Cubic CaZnAgGa from first principles

CaZnAgGa was built from CaMgAgGa (F-43m) by replacing Mg by Zn.

r2SCAN: meta-GGA DFT (our DFT code), gave the structure
PBEsol: plane-wave DFT (our DFT code), relaxed for itself

Computing times, on virtual CPUs of a shared AMD EPYC server
Method | k-points | One run
r2SCAN (our DFT code) | 9×9×9 | 29 s on 1 CPU
PBEsol (our DFT code) | 9×9×9 | 16 s on 1 CPU
MS0 (VASP) | 9×9×9 | not given
MS2 (GPAW) | 9×9×9 | not given
HSE06 (our DFT code) | 7×7×7 | 63 s on 2 CPUs
One run is the wall time to compute the 4-atom cell from scratch, at fixed geometry with those k-points, plus any analysis of its bands, orbitals and charges, which differs between methods.

A machine-learned potential finds that this structure, once disturbed, distorts and gains at least 148 meV per atom. The plasma energy is the unscreened one, from the bands' slopes on the Fermi surface, which was sampled on a fine grid of its own, and not on the k-mesh. It is not the plasmon's energy, which is shifted by transitions between bands. Among metals that have been measured, Drude fits to optical data mostly come within 10% of such values for simple and noble metals. They are up to about 40% lower for transition metals and their compounds, and lower still for strongly correlated ones. The product ρλ of resistivity and mean free path follows from the Fermi surface alone, which was sampled on a fine grid of its own, and not on the k-mesh. It assumes one mean free path λ for all electrons, and gives neither ρ nor λ by itself. The smaller it is, the less resistivity a thin film's or wire's surfaces add. As a guide to real films it is rough: among metals that have been measured, fits to resistivity against thickness match it for some, and are larger for most, at times tenfold.

The crystal is cubic, F-43m (No. 216), with a = 6.756 Å. Its sites are Zn 4b (0, 0, 1/2); Ca 4a (0, 0, 0); Ga 4d (1/4, 1/4, 3/4); Ag 4c (1/4, 1/4, 1/4).

At 0 K, PBEsol finds no imaginary vibration at the zone centre, though the machine-learned potential PET-OMAD-S finds it unstable, with imaginary vibration in a supercell of 32 atoms (down to 40i cm⁻¹).

Property | Method and value
Formation energy (eV/atom) | r2SCAN gives −0.186, PBEsol gives −0.202
Volume per atom (Å³) | r2SCAN gives 19.27, PBEsol gives 18.72
Drude plasma energy (mean over directions), in eV | r2SCAN gives 5.79, PBEsol gives 5.86
Resistivity times mean free path, ρλ (mean over directions), in 10⁻¹⁶ Ω m² | r2SCAN gives 12.7, PBEsol gives 12.1

It has no band gap in r2SCAN. It has none in HSE06 either.